Relaxed structures: V3WC4

In V3WC4, every V atom was replaced by Ti or Hf. Each began in the structure of V3WC4, and the atoms and the lattice relaxed within its symmetry.

Ti3WC4 (Pm-3m), held on the lattice of V3WC4, relaxed in PBEsol (Quantum ESPRESSO):
{"group": "Pm-3m", "cell": {"a": 4.188}, "sites": [["C", "1b", 0.5, 0.5, 0.5], ["C", "3d", 0, 0, 0.5], ["Ti", "3c", 0, 0.5, 0.5], ["W", "1a", 0, 0, 0]]}
